Relaxed structures: MgBe2N2

In MgBe2N2, every N atom was replaced by P or As. Each began in the structure of MgBe2N2, and the atoms and the lattice relaxed within its symmetry.

MgBe2P2 (P-3m1), relaxed in LDA (Quantum ESPRESSO):
{"group": "P-3m1", "cell": {"a": 3.592, "c": 6.119}, "sites": [["Be", "2d", "1/3", "2/3", 0.3742], ["Mg", "1a", 0, 0, 0], ["P", "2d", "1/3", "2/3", 0.7336]]}
